Computed properties of Pb2Zn5S6Se (R3m)

This crystal was built from Cd2Zn5S6Se (R3m; itself made from ZnS by substitution) by replacing Cd by Pb.

VASP relaxed the cell in PBE, with PBE PAW potentials (S, Zn, Se, Pb_d), a 450 eV cutoff, Gaussian smearing of 0.02 eV. A copy was also relaxed with the machine-learned potential SevenNet-l3i5.

Computing times, on virtual CPUs of a shared server
Method | k-points | One run
PBE (VASP) | 7×7×7 | 3.9 min on 8 CPUs
SevenNet-l3i5 | n/a | under 1 s on 1 CPU
One run is the wall time to compute the 14-atom cell from scratch, at fixed geometry with those k-points, plus any analysis of its bands, orbitals and charges, which differs between methods.

A machine-learned potential finds that this structure, once disturbed, distorts and gains at least 47 meV per atom. Spin-orbit coupling is left out of the properties listed below, though the crystal holds Pb. The formation energy's elemental references include the S8 molecule.

data_Pb2Zn5S6Se
_symmetry_space_group_name_H-M 'R3m'
_symmetry_Int_Tables_number 160
_cell_length_a 3.932
_cell_length_b 3.932
_cell_length_c 75.795
_cell_angle_alpha 90
_cell_angle_beta 90
_cell_angle_gamma 120
loop_
_atom_site_label
_atom_site_fract_x
_atom_site_fract_y
_atom_site_fract_z
S1 0 0 0.0329
S2 0 0 0.7403
S3 0 0 0.4692
S4 0 0 0.1773
S5 0 0 0.6172
S6 0 0 0.3252
Zn1 0 0 0.0006
Zn2 0 0 0.7081
Zn3 0 0 0.1451
Zn4 0 0 0.8523
Zn5 0 0 0.293
Se1 0 0 0.8863
Pb1 0 0 0.4272
Pb2 0 0 0.5753

Property | Method and value
Band gap (eV) | PBE gives 0.67
Formation energy (eV/atom) | PBE gives −0.613, SevenNet-l3i5 gives −0.637
Volume per atom (Å³) | PBE gives 24.16, SevenNet-l3i5 gives 24.06
Harmonic-mean electron mass (m_e) | PBE gives 0.966

In PBE the gap is indirect; the valence edge is mainly S p; the conduction edge is mainly Pb p and S p. Local-orbital LDA in the program CP2K disagrees on the band gap, giving 0.23 eV. mBJ in the program VASP has no result, as it failed a test of convergence.

At 0 K, SevenNet-l3i5 finds a vibration that is very soft or unstable.